Relaxed structures: K2HgO2

Films of K2HgO2 with (100) faces were cut to different thicknesses. Each has the bulk's composition, and bare surfaces. The in-plane lattice was held at the bulk's, and all atoms relaxed.

The (100) surface of K2HgO2 (I4/mmm), 3.9 Å film, relaxed in PBEsol (VASP):
10
Lattice="13.9465 0 0 0 3.892 0 0 0 14.946" pbc="T T F"
K 3.189 1.946 6.082
K 10.758 1.946 6.082
O 1.975 0 7.049
O 11.971 0 7.049
Hg 0 0 7.057
O 4.998 1.946 7.897
Hg 6.973 1.946 7.889
O 8.948 1.946 7.897
K 3.784 0 8.864
K 10.162 0 8.864

The (100) surface of K2HgO2 (I4/mmm), 5.8 Å film, relaxed in PBEsol (VASP):
15
Lattice="13.9465 0 0 0 3.892 0 0 0 16.892" pbc="T T F"
Hg 6.973 1.946 6.452
K 2.685 1.946 6.629
O 5.003 1.946 6.583
O 8.944 1.946 6.583
K 11.261 1.946 6.629
Hg 0 0 8.446
O 1.981 0 8.446
K 4.977 0 8.446
K 8.969 0 8.446
O 11.965 0 8.446
K 2.685 1.946 10.263
O 5.003 1.946 10.309
O 8.944 1.946 10.309
K 11.261 1.946 10.263
Hg 6.973 1.946 10.44

The (100) surface of K2HgO2 (I4/mmm), 7.8 Å film, relaxed in PBEsol (VASP):
20
Lattice="13.9465 0 0 0 3.892 0 0 0 18.838" pbc="T T F"
K 2.736 1.946 6.386
K 11.21 1.946 6.386
O 5.009 1.946 7.05
Hg 6.973 1.946 6.969
O 8.938 1.946 7.05
O 1.981 0 7.95
O 11.966 0 7.95
Hg 0 0 7.972
K 4.67 0 8.728
K 9.277 0 8.728
K 2.303 1.946 10.11
K 11.643 1.946 10.11
O 4.992 1.946 10.888
Hg 6.973 1.946 10.866
O 8.954 1.946 10.888
O 1.965 0 11.788
O 11.982 0 11.788
Hg 0 0 11.869
K 4.237 0 12.452
K 9.71 0 12.452
